AgRuGa (Pmmm)

This crystal was built from MgRuGa (Pmmm) by replacing Mg by Ag.

Method
We optimised the atoms and lattice with plane-wave r2SCAN in our DFT code, keeping the symmetry. For comparison we relaxed it with the hybrid HSE06 (our DFT code).

Computing times, on virtual CPUs of a shared AMD EPYC server
Method | k-points | One run
r2SCAN (our DFT code) | 12×9×8 | 41 s on 1 CPU
LAK (VASP) | 12×9×8 | not given
HSE06 (our DFT code) | 10×7×7 | 44 s on 2 CPUs
PBEsol+DMFT (w2dynamics) | 16×12×10 | not given
One run is the wall time to compute the 3-atom cell from scratch, at fixed geometry with those k-points, plus any analysis of its bands, orbitals and charges, which differs between methods. DMFT's k-points and times are for primitive cells, which can have fewer atoms, and one run covers its bands and all the iterations of its loop.

The plasma energy is the unscreened one, from the bands' slopes on the Fermi surface, which was sampled on a fine grid of its own, and not on the k-mesh. It is not the plasmon's energy, which is shifted by transitions between bands. Among metals that have been measured, Drude fits to optical data mostly come within 10% of such values for simple and noble metals. They are up to about 40% lower for transition metals and their compounds, and lower still for strongly correlated ones. The mean over directions is a root mean square. The product ρλ of resistivity and mean free path follows from the Fermi surface alone, which was sampled on a fine grid of its own, and not on the k-mesh. It assumes one mean free path λ for all electrons, and gives neither ρ nor λ by itself. The smaller it is, the less resistivity a thin film's or wire's surfaces add. As a guide to real films it is rough: among metals that have been measured, fits to resistivity against thickness match it for some, and are larger for most, at times tenfold. The mean over directions is a harmonic one. HSE06 tends to make a metal's bands too wide and its moments too large, so a GGA is often nearer to measurement.

Structure
The crystal is orthorhombic (Pmmm). Its primitive cell in POSCAR format:
AgRuGa
1.0
2.7972 0 0
0 4.0918 0
0 0 4.7505
Ag Ga Ru
1 1 1
Direct
0 0 0
0 0.5 0.5
0.5 0 0.5

Stability
At 0 K, r2SCAN finds no imaginary vibration at the zone centre, though PBEsol in our DFT code finds an imaginary vibration in a supercell of 108 atoms, which may only come from too few k-points. In r2SCAN it is unstable against its elements.

Properties
Property | r2SCAN | HSE06
Formation energy (eV/atom) | 0.124 | 0.084
Volume per atom (Å³) | 18.12 | 18.17
Drude plasma energy (mean over directions), in eV | 5.67 | n/a
Resistivity times mean free path, ρλ (mean over directions), in 10⁻¹⁶ Ω m² | 11.2 | n/a

It has no band gap in r2SCAN, and the states at the Fermi level are mainly Ru d. It has none in HSE06 either. Dynamical mean-field theory (PBEsol+DMFT in w2dynamics; U = 4.7 eV and J = 0.62 eV on Ru d) describes the paramagnet at 600 K. Such results depend on U and J. The paramagnet is a Fermi liquid. It has a mass enhancement of 1.2 and no large unscreened d moment.